Crystal record: TiWAs2 (Imm2)

The starting structure is that of NbP (I4_1md), with P replaced by As and Nb replaced by equal parts of Ti and W in one ordered arrangement.

VASP relaxed the cell in PBEsol, with PBE PAW potentials (Ti_sv, As, W_sv), a 450 eV cutoff, Gaussian smearing of 0.02 eV. A copy was also relaxed with the machine-learned potential PET-OMat-S.

Computing times, on virtual CPUs of a shared server
Method | k-points | One run
PBEsol (VASP) | 9×9×9 | not given
rSCAN (GPAW) | 9×9×9 | 3.8 min on 8 CPUs
HSEsol (VASP) | 5×5×5 | not given
PET-OMat-S | n/a | under 1 s on 1 CPU
One run is the wall time to compute the 4-atom cell from scratch, at fixed geometry with those k-points, plus any analysis of its bands, orbitals and charges, which differs between methods.

data_TiWAs2
_symmetry_space_group_name_H-M 'Imm2'
_symmetry_Int_Tables_number 44
_cell_length_a 3.329
_cell_length_b 3.39
_cell_length_c 11.395
_cell_angle_alpha 90
_cell_angle_beta 90
_cell_angle_gamma 90
loop_
_atom_site_label
_atom_site_fract_x
_atom_site_fract_y
_atom_site_fract_z
Ti1 0 0.5 0.2527
As1 0 0 0.0851
As2 0.5 0 0.3302
W1 0 0 0.4973

Ti has 6 As at 2.53 to 2.55 Å.

At 0 K, PBEsol finds no imaginary vibration at the zone centre.

Property | PBEsol | PET-OMat-S
Formation energy (eV/atom) | −0.517 | −0.417
Volume per atom (Å³) | 16.08 | 16.64
Bulk modulus (GPa) | 174 | 155
Shear modulus (GPa) | 92 | 89
Highest TO phonon at Γ (cm⁻¹) | 341 | 322

It has no band gap in PBEsol.